Computed properties of BaRuRhP2 (I-4m2)

This crystal was derived from SrRuRhP2 (I-4m2) by replacing Sr by Ba.

Method
r2SCAN: meta-GGA DFT (our DFT code), gave the structure
HSE06: hybrid DFT (our DFT code), relaxed for itself

Computing times, on virtual CPUs of a shared Intel Xeon server
Method | k-points | One run
r2SCAN (our DFT code) | 10×10×10 | 1.8 min on 1 CPU
LAK (VASP) | 10×10×10 | not given
r2SCAN-L (VASP) | 10×10×10 | not given
HSE03 (our DFT code) | 8×8×8 | 1.8 min on 6 CPUs
HSE06 (our DFT code) | 8×8×8 | 1.9 min on 6 CPUs
One run is the wall time to compute the 5-atom cell from scratch, at fixed geometry with those k-points, plus any analysis of its bands, orbitals and charges, which differs between methods.

The formation energy's elemental references include orthorhombic P. The plasma energy is the unscreened one, from the bands' slopes on the Fermi surface, which was sampled on a fine grid of its own, and not on the k-mesh. It is not the plasmon's energy, which is shifted by transitions between bands. Among metals that have been measured, Drude fits to optical data mostly come within 10% of such values for simple and noble metals. They are up to about 40% lower for transition metals and their compounds, and lower still for strongly correlated ones. The mean over directions is a root mean square, and can be far from the value in any one direction: here the values in the basal plane and along c differ by a factor of up to 1.9. The resistivity is only the part that phonons cause in a perfect, ordered crystal, by the Boltzmann equation with harmonic phonons and no thermal expansion. In tests, half of 74 compounds measured 1.1 to 2 times r2SCAN's value, or 1.2 to 2.1 times PBEsol's, in part from their defects. A quarter measured more, carbides often several times as much, and a few about a third less than was computed. The mean over directions is the inverse of the mean conductivity, and is near a polycrystal's value. HSE06 tends to make a metal's bands too wide and its moments too large, so a GGA is often nearer to measurement.

Structure
The crystal is tetragonal (I-4m2). Its primitive cell in JSON:
{"lattice_angstrom": [[-3.9778, 0.0, 0.0], [0.0, 3.9778, 0.0], [1.9889, -1.9889, -6.301]], "species": ["P", "P", "Ba", "Ru", "Rh"], "fractional": [[0.6544, 0.6544, 0.3089], [0.3456, 0.3456, 0.6911], [0.0, 0.0, 0.0], [0.25, 0.75, 0.5], [0.75, 0.25, 0.5]]}

Stability
At 0 K, r2SCAN finds no imaginary vibration in a supercell of 320 atoms.

Properties
Method | Formation energy (eV/atom) | Volume per atom (Å³) | Resistivity from phonons at 300 K (mean over directions), in μΩ cm | Drude plasma energy (mean over directions), in eV
r2SCAN | −1.133 | 19.94 | 26.6 | 3.47
HSE06 | −1.178 | 19.65 | n/a | n/a

It has no band gap in r2SCAN. It has none in HSE03 or HSE06 either.